Relaxed structures: InGaAl4N6

One point defect at a time was put into InGaAl4N6: Al vacancy (site 2 of 4); In-on-Al antisite (site 2 of 4); H interstitial. The perfect cell has 36 atoms. Its lattice was held, and the atoms relaxed.

A neutral Al vacancy (site 2 of 4) in InGaAl4N6 (Cm), 36-atom cell, spin-polarized, relaxed in PBEsol (VASP):
35
Lattice="-5.8562 -4.7776 0.0234 5.8562 -4.7776 -0.0234 -1.9185 0 7.3157" pbc="T T T"
Ga 3.175 -6.361 0.319
Ga 3.175 -3.194 0.319
Ga -2.707 -4.778 0.387
Al 0.372 -7.914 0.768
Al 0.41 -4.778 0.774
Al 0.372 -1.642 0.768
N -5.501 -4.778 1.664
N 0.265 -6.343 1.808
N 0.265 -3.212 1.808
N -2.271 -7.78 2.188
N -2.271 -1.775 2.188
N -2.252 -4.778 2.298
Al -1.309 -6.334 2.837
Al -1.309 -3.221 2.837
In 1.834 -6.341 3.248
In 1.834 -3.214 3.248
In -4.182 -4.778 3.273
N -4.281 -6.386 4.607
N 1.593 -4.778 4.609
N -4.281 -3.169 4.607
N -1.094 -6.356 4.752
N -1.094 -3.199 4.752
N -6.901 -4.778 5.059
Al -0.142 -7.929 5.326
Al -0.149 -4.778 5.324
Al -0.142 -1.626 5.326
Al -2.783 -6.356 5.711
Al 3.076 -4.778 5.744
Al -2.783 -3.2 5.711
N -2.87 -7.935 6.748
N -2.87 -1.62 6.748
N -2.863 -4.778 6.765
N -5.681 -6.38 7.236
N 0.186 -4.778 7.196
N -5.681 -3.175 7.236

A neutral In-on-Al antisite (site 2 of 4) in InGaAl4N6 (Cm), 36-atom cell, relaxed in PBEsol (VASP):
36
Lattice="-5.8562 -4.7776 0.0234 5.8562 -4.7776 -0.0234 -1.9185 0 7.3157" pbc="T T T"
Ga 3.164 -6.388 0.324
Ga 3.164 -3.168 0.324
Ga -2.684 -4.778 0.36
Al 0.441 -7.942 0.746
Al 0.441 -1.613 0.746
Al 0.405 -4.778 0.773
N -5.452 -4.778 1.712
N 0.231 -6.372 1.777
N 0.231 -3.183 1.777
N -2.326 -7.809 2.233
N -2.326 -1.746 2.233
N -2.195 -4.778 2.26
Al -1.344 -6.342 2.809
In 4.51 -4.778 2.83
Al -1.344 -3.214 2.809
In 1.718 -6.384 3.265
In -4.038 -4.778 3.273
In 1.718 -3.171 3.265
N -4.283 -6.355 4.626
N 1.59 -4.778 4.607
N -4.283 -3.2 4.626
N -1.091 -6.373 4.738
N -1.091 -3.183 4.738
N -6.932 -4.778 4.976
Al -0.154 -4.778 5.329
Al -0.139 -7.955 5.351
Al -0.139 -1.601 5.351
Al -2.774 -6.369 5.719
Al -2.774 -3.186 5.719
Al 3.068 -4.778 5.753
N -2.84 -4.778 6.749
N -2.855 -7.949 6.77
N -2.855 -1.606 6.77
N -5.651 -6.379 7.219
N 0.19 -4.778 7.208
N -5.651 -3.176 7.219

A neutral H interstitial in InGaAl4N6 (Cm), 36-atom cell, relaxed in PBEsol (VASP):
37
Lattice="-5.8562 -4.7776 0.0234 5.8562 -4.7776 -0.0234 -1.9185 0 7.3157" pbc="T T T"
Ga 3.186 -6.318 0.338
Ga -2.677 -4.734 0.338
Ga 3.184 -3.146 0.312
Al 0.412 -7.917 0.759
Al 0.386 -4.724 0.78
Al 0.429 -1.555 0.765
N 0.218 -6.329 1.751
N -5.588 -4.735 1.784
N 0.221 -3.128 1.763
N -2.153 -7.897 2.21
N -2.168 -1.551 2.244
N -2.214 -4.728 2.25
Al -1.343 -6.317 2.794
Al 4.529 -4.72 2.755
Al -1.336 -3.145 2.796
In 1.791 -6.261 3.133
In 1.803 -3.275 3.189
In -4.083 -4.766 3.265
N -4.268 -3.105 4.549
N -4.279 -6.425 4.557
N -1.121 -6.334 4.719
N -6.922 -4.739 4.733
N -1.107 -3.142 4.72
N 1.502 -5.001 4.864
Al -0.141 -7.912 5.284
Al -0.139 -1.572 5.29
H 1.437 -5.926 5.367
Al -0.297 -4.729 5.384
Al -2.79 -6.358 5.679
Al 3.173 -4.727 5.719
Al -2.782 -3.139 5.687
N -2.828 -7.925 6.729
N -2.839 -4.745 6.704
N -2.812 -1.56 6.744
N -5.654 -6.328 7.194
N 0.16 -4.726 7.237
N -5.657 -3.133 7.197
